Relaxed structures: Ti2HfCN2

In Ti2HfCN2, one Hf atom in 4 was replaced by Zr, Nb or W. All runs used one cell of 24 atoms, in which the atoms and the lattice relaxed.

Zr substituting for Hf in Ti2HfCN2 (P3m1), 1 in 4, relaxed in r2SCAN (VASP):
{"group": "P3m1", "cell": {"a": 6.214, "c": 7.555}, "sites": [["C", "1b", "1/3", "2/3", 0.5104], ["C", "3d", 0.3355, 0.1678, 0.512], ["Hf", "3d", 0.0001, 0.5, 0.3351], ["N", "1a", 0, 0, 0.8379], ["N", "1c", "2/3", "1/3", 0.1546], ["N", "3d", 0.1687, 0.3374, 0.1524], ["N", "3d", 0.5001, 0.0001, 0.8378], ["Ti", "1b", "1/3", "2/3", 0.9906], ["Ti", "1c", "2/3", "1/3", 0.6721], ["Ti", "3d", 0.1666, 0.3332, 0.6722], ["Ti", "3d", 0.3333, 0.1666, 0.9903], ["Zr", "1a", 0, 0, 0.3349]]}

Zr substituting for Hf in Ti2HfCN2 (P3m1), 1 in 4, relaxed in PBEsol (VASP):
{"group": "P3m1", "cell": {"a": 6.169, "c": 7.499}, "sites": [["C", "1b", "1/3", "2/3", 0.5117], ["C", "3d", 0.3352, 0.1676, 0.5132], ["Hf", "3d", 0.0001, 0.5, 0.3345], ["N", "1a", 0, 0, 0.8372], ["N", "1c", "2/3", "1/3", 0.1533], ["N", "3d", 0.1685, 0.3369, 0.1515], ["N", "3d", 0.5001, 0.0001, 0.8371], ["Ti", "1b", "1/3", "2/3", 0.9904], ["Ti", "1c", "2/3", "1/3", 0.6734], ["Ti", "3d", 0.1666, 0.3332, 0.6732], ["Ti", "3d", 0.3332, 0.1666, 0.9905], ["Zr", "1a", 0, 0, 0.3342]]}

Nb substituting for Hf in Ti2HfCN2 (P3m1), 1 in 4, relaxed in r2SCAN (VASP):
{"group": "P3m1", "cell": {"a": 6.187, "c": 7.529}, "sites": [["C", "1b", "1/3", "2/3", 0.5096], ["C", "3d", 0.3312, 0.1656, 0.5098], ["Hf", "3d", 0.0013, 0.5006, 0.3326], ["N", "1a", 0, 0, 0.8369], ["N", "1c", "2/3", "1/3", 0.1545], ["N", "3d", 0.0003, 0.5001, 0.8384], ["N", "3d", 0.1664, 0.3328, 0.1543], ["Nb", "1a", 0, 0, 0.3455], ["Ti", "1b", "1/3", "2/3", 0.9885], ["Ti", "1c", "2/3", "1/3", 0.6673], ["Ti", "3d", 0.1661, 0.3322, 0.6719], ["Ti", "3d", 0.3297, 0.1649, 0.9922]]}

Nb substituting for Hf in Ti2HfCN2 (P3m1), 1 in 4, relaxed in PBEsol (VASP):
{"group": "P3m1", "cell": {"a": 6.144, "c": 7.47}, "sites": [["C", "1b", "1/3", "2/3", 0.5111], ["C", "3d", 0.3305, 0.1652, 0.5107], ["Hf", "3d", 0.0011, 0.5006, 0.3322], ["N", "1a", 0, 0, 0.8364], ["N", "1c", "2/3", "1/3", 0.153], ["N", "3d", 0.0001, 0.5, 0.8375], ["N", "3d", 0.1659, 0.3318, 0.1538], ["Nb", "1a", 0, 0, 0.343], ["Ti", "1b", "1/3", "2/3", 0.9895], ["Ti", "1c", "2/3", "1/3", 0.669], ["Ti", "3d", 0.1662, 0.3325, 0.6731], ["Ti", "3d", 0.3302, 0.1651, 0.9921]]}

W substituting for Hf in Ti2HfCN2 (P3m1), 1 in 4, relaxed in r2SCAN (VASP):
{"group": "P3m1", "cell": {"a": 6.172, "c": 7.52}, "sites": [["C", "1b", "1/3", "2/3", 0.5087], ["C", "3d", 0.3295, 0.1647, 0.5086], ["Hf", "3d", 0.002, 0.501, 0.3309], ["N", "1a", 0, 0, 0.8354], ["N", "1c", "2/3", "1/3", 0.1545], ["N", "3d", 0.0013, 0.5006, 0.8389], ["N", "3d", 0.1643, 0.3285, 0.1559], ["Ti", "1b", "1/3", "2/3", 0.9846], ["Ti", "1c", "2/3", "1/3", 0.6631], ["Ti", "3d", 0.1655, 0.331, 0.6717], ["Ti", "3d", 0.3285, 0.1642, 0.9933], ["W", "1a", 0, 0, 0.3556]]}

W substituting for Hf in Ti2HfCN2 (P3m1), 1 in 4, relaxed in PBEsol (VASP):
{"group": "P3m1", "cell": {"a": 6.129, "c": 7.46}, "sites": [["C", "1b", "1/3", "2/3", 0.5103], ["C", "3d", 0.3283, 0.1641, 0.5092], ["Hf", "3d", 0.002, 0.501, 0.3306], ["N", "1a", 0, 0, 0.835], ["N", "1c", "2/3", "1/3", 0.153], ["N", "3d", 0.0008, 0.5004, 0.8378], ["N", "3d", 0.1635, 0.327, 0.1556], ["Ti", "1b", "1/3", "2/3", 0.9868], ["Ti", "1c", "2/3", "1/3", 0.6651], ["Ti", "3d", 0.166, 0.332, 0.6734], ["Ti", "3d", 0.3293, 0.1646, 0.9925], ["W", "1a", 0, 0, 0.3525]]}
